Relaxed structures: NdGa6

In NdGa6, one Nd atom in 4 was replaced by Y or Lu. All runs used one cell of 28 atoms, in which the atoms and the lattice relaxed.

NdGa6 (P4/nbm), spin-polarized, relaxed in r2SCAN (VASP):
{"group": "P4/nbm", "origin": 2, "cell": {"a": 6.012, "c": 7.659}, "sites": [["Ga", "4g", 0.25, 0.25, 0.1595], ["Ga", "8m", 0.0255, 0.5255, 0.3428], ["Nd", "2c", 0.25, 0.75, 0]]}

Lu substituting for Nd in NdGa6 (P4/nbm), 1 in 4, spin-polarized, relaxed in PBEsol (our DFT code):
{"group": "I-4m2", "cell": {"a": 8.315, "c": 15.19}, "sites": [["Ga", "8i", 0, 0.1813, 0.8245], ["Ga", "8i", 0, 0.1851, 0.3245], ["Ga", "8i", 0, 0.316, 0.6758], ["Ga", "8i", 0, 0.318, 0.1764], ["Ga", "16j", 0.2477, 0.2483, 0.0804], ["Lu", "2a", 0, 0, 0], ["Nd", "2b", 0, 0, 0.5], ["Nd", "4f", 0, 0.5, 0.5002]]}
